Relaxed structures: Ti2PdSi2

Films of Ti2PdSi2 with (100) faces were cut to different thicknesses. Each has the bulk's composition, and bare surfaces. Indices refer to the conventional cell of the ordered crystal (P4/mbm). The in-plane lattice was held at the bulk's, and all atoms relaxed.

The (100) surface of Ti2PdSi2 (P4/mbm), 6.2 Å film, relaxed in r2SCAN:
10
Lattice="6.2382 0 0 0 3.7809 0 0 0 18.1974" pbc="T T F"
Ti 5.236 0 6.624
Si 0.839 1.89 6.559
Pd 3.061 1.89 7.687
Si 5.385 1.89 8.27
Ti 1.074 0 8.507
Ti 4.193 0 9.69
Si 2.266 1.89 9.927
Pd 6.18 1.89 10.51
Ti 2.117 0 11.574
Si 3.958 1.89 11.639

The (100) surface of Ti2PdSi2 (P4/mbm), 6.2 Å film, relaxed in PBEsol:
10
Lattice="6.207 0 0 0 3.7592 0 0 0 18.1974" pbc="T T F"
Ti 5.179 0 6.649
Si 0.842 1.88 6.574
Pd 3.062 1.88 7.672
Si 5.373 1.88 8.295
Ti 1.062 0 8.526
Ti 4.165 0 9.671
Si 2.269 1.88 9.902
Pd 6.165 1.88 10.526
Ti 2.076 0 11.549
Si 3.945 1.88 11.623

The (100) surface of Ti2PdSi2 (P4/mbm), 9.3 Å film, relaxed in r2SCAN:
15
Lattice="6.2382 0 0 0 3.7809 0 0 0 21.3027" pbc="T T F"
Ti 5.187 0 6.647
Si 0.81 1.89 6.588
Pd 3.075 1.89 7.633
Si 5.406 1.89 8.333
Ti 1.034 0 8.52
Ti 4.185 0 9.604
Si 2.278 1.89 9.86
Pd 0 1.89 10.651
Si 3.96 1.89 11.442
Ti 2.053 0 11.699
Ti 5.204 0 12.783
Si 0.833 1.89 12.97
Pd 3.163 1.89 13.67
Ti 1.051 0 14.656
Si 5.428 1.89 14.715

The (100) surface of Ti2PdSi2 (P4/mbm), 9.3 Å film, relaxed in PBEsol:
15
Lattice="6.207 0 0 0 3.7592 0 0 0 21.3027" pbc="T T F"
Si 0.808 1.88 6.601
Ti 5.128 0 6.674
Pd 3.064 1.88 7.636
Si 5.383 1.88 8.352
Ti 1.024 0 8.537
Ti 4.158 0 9.611
Si 2.264 1.88 9.856
Pd 0 1.88 10.651
Si 3.943 1.88 11.447
Ti 2.049 0 11.692
Ti 5.183 0 12.766
Si 0.824 1.88 12.95
Pd 3.143 1.88 13.667
Ti 1.079 0 14.628
Si 5.399 1.88 14.702

The (100) surface of Ti2PdSi2 (P4/mbm), 12.4 Å film, relaxed in r2SCAN:
20
Lattice="6.2382 0 0 0 3.7809 0 0 0 24.408" pbc="T T F"
Ti 5.202 0 6.633
Si 0.819 1.89 6.579
Pd 3.071 1.89 7.628
Si 5.406 1.89 8.316
Ti 1.037 0 8.516
Ti 4.198 0 9.583
Si 2.296 1.89 9.864
Pd 0.005 1.89 10.617
Si 3.959 1.89 11.475
Ti 2.078 0 11.695
Ti 5.197 0 12.713
Si 0.84 1.89 12.933
Pd 3.124 1.89 13.791
Si 5.415 1.89 14.544
Ti 1.079 0 14.825
Ti 4.156 0 15.892
Si 2.287 1.89 16.092
Pd 6.19 1.89 16.78
Ti 2.083 0 17.775
Si 3.938 1.89 17.829

The (100) surface of Ti2PdSi2 (P4/mbm), 12.4 Å film, relaxed in PBEsol:
20
Lattice="6.207 0 0 0 3.7592 0 0 0 24.408" pbc="T T F"
Si 0.821 1.88 6.602
Ti 5.149 0 6.667
Pd 3.065 1.88 7.639
Si 5.387 1.88 8.344
Ti 1.029 0 8.541
Ti 4.174 0 9.597
Si 2.282 1.88 9.867
Pd 0.006 1.88 10.63
Si 3.944 1.88 11.481
Ti 2.073 0 11.692
Ti 5.177 0 12.716
Si 0.84 1.88 12.927
Pd 3.109 1.88 13.778
Si 5.386 1.88 14.541
Ti 1.07 0 14.81
Ti 4.133 0 15.866
Si 2.284 1.88 16.064
Pd 6.169 1.88 16.769
Ti 2.045 0 17.741
Si 3.925 1.88 17.806
